Relaxed structures from a DFT study of F on Sb's site in AlSb (F-43m)

They can include metastable forms and reference structures, such as a clean host or a free molecule. Learned potentials proposed many of the starting structures, and made any amorphous part.

A periodic cell (Al27FSb26, charge -4), relaxed in HSE06:
54
Lattice="9.2372 0 -9.2372 0 9.2372 -9.2372 9.2372 9.2372 0" pbc="T T T"
Al 9.651 9.435 -17.781
F 11.182 12.097 -17.385
Sb 13.974 13.973 -16.9
Sb 16.955 16.979 -16.832
Al 9.838 11.526 -16.012
Al 11.647 9.429 -15.816
Al 6.166 9.236 -15.255
Al 15.275 12.202 -15.335
Al 12.264 15.317 -15.319
Al 18.395 15.338 -15.306
Sb 10.634 13.624 -14.057
Sb 13.629 10.552 -14.028
Sb 10.687 7.749 -13.873
Sb 7.733 10.904 -13.885
Sb 16.871 13.737 -13.794
Sb 13.806 16.902 -13.792
Al 12.293 12.266 -12.453
Al 12.335 6.279 -12.409
Al 9.368 15.35 -12.405
Al 9.105 9.238 -12.322
Al 15.435 9.419 -12.349
Al 6.123 12.269 -12.274
Al 15.332 15.311 -12.258
Al 18.416 12.209 -12.197
Al 12.239 18.402 -12.218
Sb 10.748 4.746 -10.903
Sb 13.898 7.774 -10.807
Sb 10.747 10.762 -10.805
Sb 13.813 13.718 -10.752
Sb 7.719 13.885 -10.811
Sb 7.63 7.67 -10.738
Sb 4.518 10.795 -10.676
Sb 10.665 16.95 -10.669
Sb 17.103 10.567 -10.55
Al 12.383 3.415 -9.308
Al 3.104 6.172 -9.26
Al 6.279 3.04 -9.226
Al 9.17 6.1 -9.199
Al 15.493 6.27 -9.243
Al 6.069 9.172 -9.163
Al 12.315 9.255 -9.227
Al 9.22 12.314 -9.236
Sb 10.78 7.666 -7.695
Sb 7.667 10.759 -7.682
Sb 13.889 10.768 -7.661
Sb 10.757 13.87 -7.673
Sb 7.892 4.412 -7.587
Sb 4.537 7.704 -7.593
Al 6.26 6.113 -6.272
Al 3.081 3.08 -6.135
Al 9.218 9.194 -6.135
Sb 4.661 4.649 -4.634
Sb 7.679 7.672 -4.586
Sb 10.765 10.758 -4.583

A periodic cell (Al27FSb26, charge +2), relaxed in DD-RSH-CAM:
54
Lattice="9.2372 0 -9.2372 0 9.2372 -9.2372 9.2372 9.2372 0" pbc="T T T"
F 10.773 9.675 -16.933
Sb 13.928 13.954 -16.862
Sb 16.972 16.924 -16.846
Sb 13.692 10.686 -14.018
Sb 10.687 7.683 -13.893
Sb 7.677 10.773 -13.835
Sb 16.895 13.767 -13.818
Sb 10.852 13.958 -13.782
Sb 13.887 16.956 -13.828
Al 12.34 6.237 -12.36
Al 12.325 12.252 -12.351
Al 9.247 9.252 -12.294
Al 15.397 9.277 -12.315
Al 15.398 15.364 -12.316
Sb 10.709 4.713 -10.847
Sb 7.673 7.717 -10.803
Sb 13.86 7.745 -10.78
Sb 4.647 10.776 -10.807
Sb 10.774 10.793 -10.778
Sb 13.896 13.769 -10.817
Sb 7.715 13.891 -10.764
Sb 10.87 16.928 -10.74
Sb 17.1 10.692 -10.612
Al 15.441 6.237 -9.261
Al 12.356 15.279 -9.277
Al 9.245 6.254 -9.232
Al 6.181 9.255 -9.232
Al 12.324 9.273 -9.244
Al 9.236 12.323 -9.242
Al 15.432 12.254 -9.244
Al 0.249 9.109 -8.989
Sb 7.629 4.716 -7.767
Sb 4.583 7.688 -7.79
Sb 10.778 7.765 -7.697
Sb 7.698 10.795 -7.703
Sb 13.857 10.795 -7.695
Sb 10.777 13.839 -7.7
Al 2.829 9.105 -6.407
Al 3.084 3.088 -6.157
Al 12.314 6.258 -6.162
Al 9.232 9.274 -6.153
Al 15.375 9.255 -6.169
Al 6.122 12.249 -6.15
Al 6.116 6.242 -6.135
Al 9.198 15.276 -6.12
Al 8.883 3.531 -5.797
Sb 4.606 4.655 -4.635
Sb 7.697 7.748 -4.614
Sb 10.782 10.796 -4.621
Al 6.163 3.161 -3.085
Al 12.31 9.256 -3.104
Al 9.218 6.241 -3.033
Al 9.231 12.252 -3.045
Al 3.442 3.528 -0.358

A periodic cell (Al27FSb26, charge +1, net moment 1 μB), relaxed in DD-RSH-CAM:
54
Lattice="9.2372 0 -9.2372 0 9.2372 -9.2372 9.2372 9.2372 0" pbc="T T T"
F 10.77 9.602 -16.946
Sb 13.898 13.939 -16.894
Sb 16.972 16.931 -16.866
Al 15.349 12.275 -15.397
Sb 13.704 10.7 -14.009
Sb 10.705 7.695 -13.895
Sb 7.717 10.815 -13.874
Sb 16.9 13.775 -13.82
Sb 10.819 13.939 -13.814
Sb 13.884 16.967 -13.831
Al 12.317 12.276 -12.364
Al 9.242 3.039 -12.268
Al 12.332 6.225 -12.349
Al 9.231 9.261 -12.32
Al 15.399 9.284 -12.316
Al 15.397 15.373 -12.316
Sb 10.742 4.697 -10.816
Sb 7.676 7.727 -10.802
Sb 13.86 7.746 -10.783
Sb 4.602 10.815 -10.76
Sb 10.774 10.792 -10.789
Sb 13.894 13.775 -10.812
Sb 7.708 13.887 -10.768
Sb 10.847 16.929 -10.743
Sb 17.094 10.703 -10.62
Al 12.422 3.308 -9.335
Al 15.427 6.223 -9.256
Al 12.353 15.297 -9.277
Al 6.209 3.039 -9.234
Al 9.234 6.231 -9.244
Al 6.158 9.262 -9.246
Al 12.32 9.271 -9.24
Al 9.233 12.318 -9.243
Al 0.255 9.132 -8.985
Sb 4.583 7.696 -7.773
Sb 7.664 4.697 -7.735
Sb 10.779 7.744 -7.699
Sb 7.688 10.792 -7.702
Sb 13.869 10.791 -7.695
Sb 10.778 13.839 -7.698
Al 2.827 9.136 -6.413
Al 6.164 0.024 -6.153
Al 3.087 3.081 -6.153
Al 12.324 6.234 -6.151
Al 9.238 9.271 -6.158
Al 9.145 3.306 -6.056
Al 6.128 6.225 -6.144
Al 9.2 15.297 -6.122
Sb 4.609 4.654 -4.631
Sb 7.694 7.747 -4.617
Sb 10.783 10.791 -4.608
Al 3.086 0.023 -3.076
Al 6.158 3.141 -3.082
Al 9.22 6.223 -3.05

A periodic cell (Al27FSb26), relaxed in DD-RSH-CAM:
54
Lattice="9.2372 0 -9.2372 0 9.2372 -9.2372 9.2372 9.2372 0" pbc="T T T"
F 10.775 9.427 -16.956
Sb 13.825 13.929 -16.912
Sb 16.936 16.874 -16.877
Al 6.242 9.31 -15.38
Al 15.321 12.302 -15.414
Sb 7.894 10.939 -14.055
Sb 13.704 10.679 -14.027
Sb 10.715 7.641 -13.865
Sb 10.817 13.932 -13.906
Sb 16.891 13.766 -13.811
Sb 13.923 17.06 -13.806
Al 9.223 9.313 -12.402
Al 12.315 12.304 -12.412
Al 6.169 6.169 -12.324
Al 15.408 9.289 -12.324
Al 9.262 3.069 -12.239
Al 3.112 9.309 -12.248
Sb 13.867 7.748 -10.788
Sb 7.648 7.827 -10.845
Sb 10.786 10.8 -10.821
Sb 13.919 13.766 -10.839
Sb 7.698 13.86 -10.795
Sb 10.849 16.873 -10.793
Sb 10.755 4.7 -10.742
Sb 17.109 10.688 -10.621
Sb 4.437 10.94 -10.596
Al 9.197 6.308 -9.296
Al 6.092 9.315 -9.271
Al 9.233 12.306 -9.261
Al 12.367 15.274 -9.294
Al 6.252 3.067 -9.231
Al 12.326 9.29 -9.247
Al 0.227 9.037 -9.026
Al 11.923 3.184 -8.84
Sb 4.627 7.643 -7.781
Sb 7.75 4.699 -7.74
Sb 10.788 7.764 -7.705
Sb 7.674 10.799 -7.707
Sb 13.899 10.8 -7.705
Sb 10.783 13.822 -7.709
Al 9.646 3.185 -6.565
Al 2.857 9.049 -6.399
Al 3.099 3.071 -6.157
Al 9.248 9.291 -6.165
Al 6.179 6.175 -6.145
Al 12.376 6.301 -6.117
Al 9.2 15.274 -6.125
Sb 4.631 4.628 -4.624
Sb 7.704 7.747 -4.628
Sb 10.789 10.8 -4.592
Al 6.162 3.07 -3.091
Al 3.111 6.175 -3.074
Al 9.22 6.169 -3.107
Al 6.149 6.168 -0.035

A periodic cell (Al27FSb26, charge -1, net moment 1 μB), relaxed in DD-RSH-CAM:
54
Lattice="9.2372 0 -9.2372 0 9.2372 -9.2372 9.2372 9.2372 0" pbc="T T T"
Al 9.228 9.423 -18.178
F 11.155 12.063 -17.303
Sb 13.947 13.947 -16.906
Sb 16.903 16.936 -16.866
Al 9.881 11.489 -16.026
Al 12.004 9.432 -15.376
Al 15.372 12.288 -15.369
Al 18.44 15.365 -15.357
Al 6.114 9.21 -15.298
Al 12.28 15.337 -15.335
Sb 10.687 13.617 -14.051
Sb 7.827 10.768 -13.981
Sb 13.811 10.746 -13.852
Sb 10.715 7.693 -13.815
Sb 16.89 13.841 -13.81
Sb 13.771 16.921 -13.776
Al 6.221 12.262 -12.377
Al 9.301 15.314 -12.382
Al 9.14 9.204 -12.269
Al 12.284 12.336 -12.335
Al 18.45 12.288 -12.293
Al 15.339 15.379 -12.262
Al 3.01 9.236 -12.225
Sb 10.754 4.707 -10.867
Sb 13.866 7.707 -10.783
Sb 10.762 10.748 -10.784
Sb 7.726 13.831 -10.807
Sb 7.615 7.68 -10.689
Sb 16.931 10.749 -10.732
Sb 4.569 10.824 -10.727
Sb 13.799 13.85 -10.726
Sb 10.669 16.994 -10.663
Al 12.337 3.337 -9.254
Al 6.171 3.099 -9.212
Al 9.184 6.102 -9.204
Al 3.041 6.203 -9.202
Al 6.066 9.237 -9.166
Al 12.304 9.223 -9.224
Al 9.237 12.288 -9.23
Sb 10.778 7.652 -7.697
Sb 13.864 10.75 -7.684
Sb 7.684 10.764 -7.677
Sb 10.754 13.848 -7.675
Sb 7.898 4.372 -7.621
Sb 4.496 7.763 -7.59
Al 6.228 6.076 -6.217
Al 9.241 9.202 -6.161
Al 12.309 12.287 -6.16
Sb 4.653 4.589 -4.649
Sb 7.71 7.65 -4.628
Sb 10.758 10.764 -4.605
Al 3.128 6.183 -3.141
Al 6.178 9.229 -3.096
Al 6.225 6.188 -0.039

A periodic cell (Al27FSb26, charge -2), relaxed in DD-RSH-CAM:
54
Lattice="9.2372 0 -9.2372 0 9.2372 -9.2372 9.2372 9.2372 0" pbc="T T T"
F 11.152 11.972 -17.34
Sb 13.885 13.922 -16.865
Sb 16.859 16.889 -16.912
Al 10.146 10.803 -16.303
Al 9.204 6.163 -15.356
Al 6.141 9.212 -15.318
Al 12.114 9.418 -15.271
Al 15.368 12.3 -15.339
Al 12.221 15.34 -15.28
Sb 7.941 10.764 -14.097
Sb 10.582 13.657 -14.044
Sb 10.762 7.658 -13.779
Sb 13.83 10.801 -13.762
Sb 16.888 13.878 -13.803
Sb 13.774 16.946 -13.796
Al 6.307 12.244 -12.46
Al 9.335 15.347 -12.366
Al 9.164 9.214 -12.299
Al 18.423 12.299 -12.283
Al 12.23 12.435 -12.343
Al 6.086 6.175 -12.248
Al 3.011 9.248 -12.232
Sb 10.718 4.693 -10.813
Sb 13.85 7.696 -10.762
Sb 4.62 10.838 -10.783
Sb 10.765 10.774 -10.791
Sb 7.722 13.838 -10.823
Sb 7.631 7.715 -10.701
Sb 16.854 10.799 -10.736
Sb 13.781 13.882 -10.71
Sb 10.653 17.025 -10.668
Al 12.362 3.308 -9.284
Al 6.169 15.361 -9.261
Al 6.179 3.2 -9.159
Al 9.127 6.117 -9.157
Al 3.034 6.248 -9.193
Al 12.297 9.246 -9.214
Al 6.074 9.257 -9.17
Al 9.235 12.306 -9.232
Al 9.129 0.162 -9.029
Sb 10.766 7.671 -7.686
Sb 7.682 10.786 -7.666
Sb 13.875 10.774 -7.684
Sb 10.755 13.869 -7.672
Sb 4.505 7.798 -7.577
Sb 7.883 4.435 -7.525
Al 6.208 6.118 -6.253
Al 12.315 12.305 -6.152
Al 9.222 9.207 -6.141
Sb 4.672 4.598 -4.644
Sb 7.69 7.657 -4.605
Sb 10.747 10.785 -4.6
Al 3.118 6.13 -3.092
Al 6.166 9.233 -3.072

A periodic cell (Al27FSb26, charge -3, net moment 1 μB), relaxed in DD-RSH-CAM:
54
Lattice="9.2372 0 -9.2372 0 9.2372 -9.2372 9.2372 9.2372 0" pbc="T T T"
Al 9.266 9.442 -18.136
F 11.251 11.964 -17.414
Sb 13.918 13.941 -16.876
Sb 16.882 16.946 -16.876
Al 10.125 11.061 -16.239
Al 12.012 9.432 -15.4
Al 9.186 6.163 -15.342
Al 6.141 9.238 -15.272
Al 15.35 12.276 -15.339
Al 12.223 15.321 -15.292
Sb 10.585 13.592 -14.092
Sb 7.853 10.847 -14.009
Sb 10.726 7.704 -13.797
Sb 13.793 10.737 -13.817
Sb 16.878 13.849 -13.798
Sb 13.764 16.931 -13.793
Al 6.22 12.224 -12.376
Al 12.237 12.381 -12.367
Al 9.363 15.316 -12.391
Al 9.116 9.237 -12.302
Al 15.413 9.259 -12.309
Al 18.416 12.278 -12.264
Al 15.316 15.392 -12.248
Al 12.226 18.454 -12.221
Sb 10.72 4.707 -10.835
Sb 13.858 7.703 -10.769
Sb 10.748 10.762 -10.782
Sb 7.707 13.853 -10.818
Sb 7.622 7.702 -10.701
Sb 16.908 10.745 -10.688
Sb 4.567 10.813 -10.736
Sb 13.777 13.845 -10.721
Sb 10.627 17.003 -10.668
Al 12.385 3.34 -9.305
Al 6.188 3.157 -9.169
Al 9.128 6.106 -9.161
Al 3.036 6.236 -9.209
Al 6.061 9.228 -9.158
Al 12.298 9.241 -9.214
Al 9.221 12.315 -9.234
Al 6.207 15.415 -9.239
Sb 10.76 7.671 -7.683
Sb 7.678 10.774 -7.671
Sb 13.861 10.769 -7.666
Sb 10.744 13.873 -7.666
Sb 4.508 7.767 -7.57
Sb 7.896 4.402 -7.534
Al 6.216 6.096 -6.267
Al 3.071 3.079 -6.14
Al 9.209 9.195 -6.128
Sb 4.656 4.613 -4.623
Sb 7.68 7.638 -4.593
Sb 10.746 10.775 -4.596
Al 3.088 6.178 -3.116

A periodic cell (Al27FSb26, charge -4), relaxed in DD-RSH-CAM:
54
Lattice="9.2372 0 -9.2372 0 9.2372 -9.2372 9.2372 9.2372 0" pbc="T T T"
Al 9.659 9.441 -17.804
F 11.176 12.138 -17.36
Sb 13.971 13.973 -16.898
Sb 16.966 16.99 -16.837
Al 9.858 11.545 -16.021
Al 11.673 9.426 -15.821
Al 6.165 9.238 -15.265
Al 15.287 12.208 -15.342
Al 12.268 15.327 -15.321
Al 18.399 15.339 -15.316
Sb 10.643 13.627 -14.058
Sb 13.641 10.563 -14.029
Sb 10.691 7.751 -13.884
Sb 7.737 10.901 -13.89
Sb 16.873 13.742 -13.797
Sb 13.804 16.912 -13.791
Al 12.322 6.271 -12.406
Al 12.294 12.262 -12.446
Al 9.362 15.339 -12.397
Al 9.112 9.236 -12.325
Al 15.427 9.405 -12.343
Al 6.116 12.255 -12.267
Al 15.334 15.317 -12.265
Al 18.418 12.212 -12.208
Al 12.238 18.411 -12.219
Sb 10.746 4.736 -10.895
Sb 13.891 7.758 -10.803
Sb 10.748 10.757 -10.799
Sb 13.82 13.723 -10.759
Sb 7.71 13.877 -10.803
Sb 7.627 7.676 -10.739
Sb 4.5 10.799 -10.657
Sb 10.668 16.949 -10.672
Sb 17.099 10.575 -10.561
Al 12.352 3.402 -9.27
Al 3.104 6.166 -9.261
Al 6.272 3.036 -9.226
Al 9.167 6.103 -9.204
Al 15.494 6.268 -9.235
Al 6.071 9.179 -9.163
Al 12.314 9.244 -9.229
Al 9.225 12.312 -9.236
Sb 10.777 7.664 -7.697
Sb 7.674 10.759 -7.684
Sb 13.88 10.764 -7.665
Sb 10.759 13.867 -7.675
Sb 7.892 4.412 -7.591
Sb 4.543 7.7 -7.595
Al 6.253 6.1 -6.262
Al 3.079 3.076 -6.138
Al 9.222 9.194 -6.137
Sb 4.649 4.639 -4.623
Sb 7.681 7.671 -4.586
Sb 10.765 10.76 -4.587

A periodic cell (Al27FSb26, charge +2), relaxed in r2SCAN+rVV10:
54
Lattice="9.2372 0 -9.2372 0 9.2372 -9.2372 9.2372 9.2372 0" pbc="T T T"
F 10.774 9.695 -16.932
Sb 13.918 13.95 -16.868
Sb 16.985 16.931 -16.844
Sb 13.695 10.695 -14.019
Sb 10.682 7.69 -13.905
Sb 7.693 10.776 -13.85
Sb 16.888 13.755 -13.809
Sb 10.845 13.953 -13.791
Sb 13.882 16.958 -13.833
Al 12.329 6.245 -12.365
Al 12.319 12.253 -12.355
Al 9.247 9.254 -12.294
Al 15.396 9.287 -12.316
Al 15.396 15.368 -12.317
Sb 10.713 4.709 -10.839
Sb 7.677 7.714 -10.8
Sb 13.862 7.745 -10.782
Sb 4.63 10.778 -10.79
Sb 10.773 10.794 -10.776
Sb 13.904 13.755 -10.825
Sb 7.712 13.891 -10.766
Sb 10.871 16.934 -10.725
Sb 17.099 10.699 -10.614
Al 15.446 6.244 -9.251
Al 12.365 15.272 -9.285
Al 9.25 6.255 -9.227
Al 6.183 9.256 -9.232
Al 12.323 9.272 -9.243
Al 9.238 12.325 -9.239
Al 15.433 12.252 -9.238
Al 0.246 9.128 -8.991
Sb 7.638 4.71 -7.764
Sb 4.571 7.698 -7.794
Sb 10.78 7.764 -7.696
Sb 7.699 10.795 -7.704
Sb 13.855 10.792 -7.693
Sb 10.779 13.845 -7.699
Al 2.833 9.123 -6.402
Al 3.082 3.088 -6.159
Al 12.311 6.256 -6.164
Al 9.234 9.274 -6.155
Al 15.377 9.256 -6.169
Al 6.121 12.252 -6.156
Al 6.111 6.249 -6.147
Al 9.19 15.269 -6.113
Al 8.93 3.49 -5.845
Sb 4.607 4.657 -4.634
Sb 7.696 7.747 -4.614
Sb 10.784 10.793 -4.623
Al 6.161 3.144 -3.084
Al 12.308 9.256 -3.101
Al 9.227 6.248 -3.028
Al 9.238 12.251 -3.044
Al 3.396 3.488 -0.313

A periodic cell (Al27FSb26, charge -1, atomic moments summing to 0.4 μB), relaxed in r2SCAN+rVV10:
54
Lattice="9.2372 0 -9.2372 0 9.2372 -9.2372 9.2372 9.2372 0" pbc="T T T"
Al 12.381 12.083 -18.143
F 10.39 9.508 -17.294
Sb 13.893 13.878 -16.891
Sb 16.86 16.849 -16.91
Al 11.693 10.135 -16.013
Al 6.168 9.252 -15.38
Al 12.353 15.428 -15.357
Al 9.269 6.2 -15.317
Al 9.577 12.087 -15.316
Al 15.423 12.347 -15.317
Sb 10.815 7.929 -14.012
Sb 13.699 10.795 -14.015
Sb 7.718 10.777 -13.831
Sb 10.82 13.888 -13.809
Sb 17.001 13.852 -13.774
Sb 13.901 16.952 -13.807
Al 12.219 6.238 -12.374
Al 15.307 9.308 -12.404
Al 6.216 6.17 -12.258
Al 9.252 9.213 -12.297
Al 3.096 9.254 -12.303
Al 12.397 12.348 -12.29
Al 9.305 3.079 -12.212
Sb 13.82 7.73 -10.824
Sb 4.648 10.781 -10.759
Sb 10.785 10.817 -10.779
Sb 7.678 13.856 -10.793
Sb 10.801 16.858 -10.844
Sb 7.781 7.662 -10.695
Sb 16.965 10.719 -10.744
Sb 13.938 13.853 -10.709
Sb 10.919 4.52 -10.63
Al 15.334 6.154 -9.29
Al 9.188 18.224 -9.279
Al 6.262 3.079 -9.166
Al 9.303 6.074 -9.172
Al 3.156 6.2 -9.206
Al 6.181 9.218 -9.226
Al 12.316 9.264 -9.236
Al 9.257 12.354 -9.223
Sb 10.802 7.719 -7.671
Sb 4.458 7.939 -7.666
Sb 7.701 10.819 -7.693
Sb 13.869 10.792 -7.688
Sb 10.788 13.915 -7.685
Sb 7.848 4.517 -7.553
Al 6.098 6.244 -6.253
Al 3.077 3.102 -6.16
Al 9.239 9.265 -6.157
Sb 4.586 4.705 -4.653
Sb 7.652 7.731 -4.652
Sb 10.787 10.793 -4.604
Al 6.118 3.132 -3.124
Al 9.182 6.16 -3.13
